Relaxed structures: MoRh

Films of MoRh with (100) faces were cut to different thicknesses. Each has the bulk's composition, and bare surfaces. The in-plane lattice was held at the bulk's, and all atoms relaxed.

MoRh (Pmma), relaxed in PBEsol:
{"group": "Pmma", "cell": {"a": 4.381, "b": 2.721, "c": 4.78}, "sites": [["Mo", "2e", 0.25, 0, 0.8283], ["Rh", "2f", 0.25, 0.5, 0.3268]]}

The (100) surface of MoRh (Pmma), 6.6 Å film, relaxed in PBEsol:
6
Lattice="2.7212 0 0 0 4.7801 0 0 0 17.3814" pbc="T T F"
Rh 1.361 3.23 6.545
Mo 0 0.796 6.612
Rh 1.361 1.593 8.691
Mo 0 3.953 8.691
Mo 0 0.796 10.769
Rh 1.361 3.23 10.836

The (100) surface of MoRh (Pmma), 6.6 Å film, relaxed in r2SCAN:
6
Lattice="2.7344 0 0 0 4.8115 0 0 0 17.3814" pbc="T T F"
Rh 1.367 3.247 6.53
Mo 0 0.796 6.612
Rh 1.367 1.612 8.691
Mo 0 3.99 8.691
Mo 0 0.796 10.769
Rh 1.367 3.247 10.851

The (100) surface of MoRh (Pmma), 8.8 Å film, relaxed in PBEsol:
8
Lattice="2.7212 0 0 0 4.7801 0 0 0 19.572" pbc="T T F"
Rh 1.361 3.218 6.522
Mo 0 0.801 6.636
Mo 0 3.967 8.607
Rh 1.361 1.545 8.721
Rh 1.361 3.235 10.851
Mo 0 0.813 10.965
Mo 0 3.979 12.936
Rh 1.361 1.562 13.05

The (100) surface of MoRh (Pmma), 8.8 Å film, relaxed in r2SCAN:
8
Lattice="2.7344 0 0 0 4.8115 0 0 0 19.572" pbc="T T F"
Rh 1.367 3.234 6.502
Mo 0 0.799 6.629
Mo 0 3.994 8.594
Rh 1.367 1.552 8.718
Rh 1.367 3.26 10.854
Mo 0 0.818 10.978
Mo 0 4.012 12.943
Rh 1.367 1.578 13.07

The (100) surface of MoRh (Pmma), 11.0 Å film, relaxed in PBEsol:
10
Lattice="2.7212 0 0 0 4.7801 0 0 0 21.7627" pbc="T T F"
Rh 1.361 3.227 6.532
Mo 0 0.802 6.627
Rh 1.361 1.572 8.696
Mo 0 3.959 8.657
Mo 0 0.812 10.881
Rh 1.361 3.229 10.881
Rh 1.361 1.572 13.067
Mo 0 3.959 13.106
Mo 0 0.802 15.136
Rh 1.361 3.227 15.231

The (100) surface of MoRh (Pmma), 11.0 Å film, relaxed in r2SCAN:
10
Lattice="2.7344 0 0 0 4.8115 0 0 0 21.7627" pbc="T T F"
Rh 1.367 3.243 6.504
Mo 0 0.801 6.62
Mo 0 3.99 8.643
Rh 1.367 1.587 8.685
Mo 0 0.817 10.881
Rh 1.367 3.253 10.881
Rh 1.367 1.587 13.078
Mo 0 3.99 13.119
Mo 0 0.801 15.143
Rh 1.367 3.243 15.259

The (100) surface of MoRh (Pmma), 13.1 Å film, relaxed in PBEsol:
12
Lattice="2.7212 0 0 0 4.7801 0 0 0 23.9534" pbc="T T F"
Rh 1.361 3.201 6.518
Mo 0 0.78 6.63
Mo 0 3.942 8.62
Rh 1.361 1.533 8.701
Rh 1.361 3.214 10.847
Mo 0 0.81 10.944
Mo 0 3.97 13.009
Rh 1.361 1.566 13.106
Mo 0 0.838 15.333
Rh 1.361 3.247 15.253
Mo 0 4 17.323
Rh 1.361 1.579 17.436

The (100) surface of MoRh (Pmma), 13.1 Å film, relaxed in r2SCAN:
12
Lattice="2.7344 0 0 0 4.8115 0 0 0 23.9534" pbc="T T F"
Rh 1.367 3.212 6.483
Mo 0 0.773 6.614
Mo 0 3.963 8.593
Rh 1.367 1.535 8.686
Rh 1.367 3.235 10.837
Mo 0 0.812 10.949
Mo 0 3.999 13.005
Rh 1.367 1.576 13.116
Rh 1.367 3.277 15.268
Mo 0 0.849 15.361
Mo 0 4.039 17.34
Rh 1.367 1.599 17.47
